Relaxed structures: GaAlAs2

A uniaxial stress strained GaAlAs2 along [0001]. Positive strain is tensile. Indices refer to the conventional cell of the ordered crystal (R3m). On the cubic axes of the simpler crystal in which Al and Ga aren't told apart, [0001] is of the type <111>. The atoms and the rest of the lattice relaxed, so that the only stress is the imposed one.

GaAlAs2 (R3m), -3% uniaxial strain along [0001], relaxed in PBEsol (GPAW):
{"group": "R3m", "cell": {"a": 4.049, "c": 19.106}, "sites": [["Al", "3a", 0, 0, 0.4987], ["As", "3a", 0, 0, 0.1266], ["As", "3a", 0, 0, 0.6255], ["Ga", "3a", 0, 0, 0.9992]]}

GaAlAs2 (R3m), -4.5% uniaxial strain along [0001], relaxed in PBEsol (GPAW):
{"group": "R3m", "cell": {"a": 4.064, "c": 18.811}, "sites": [["Al", "3a", 0, 0, 0.498], ["As", "3a", 0, 0, 0.1273], ["As", "3a", 0, 0, 0.626], ["Ga", "3a", 0, 0, 0.9986]]}

GaAlAs2 (R3m), -4.5% uniaxial strain along [0001], other dimensions held, relaxed in PBEsol (GPAW):
{"group": "R3m", "cell": {"a": 4.023, "c": 18.811}, "sites": [["Al", "3a", 0, 0, 0.5017], ["As", "3a", 0, 0, 0.3742], ["As", "3a", 0, 0, 0.873], ["Ga", "3a", 0, 0, 0.0011]]}
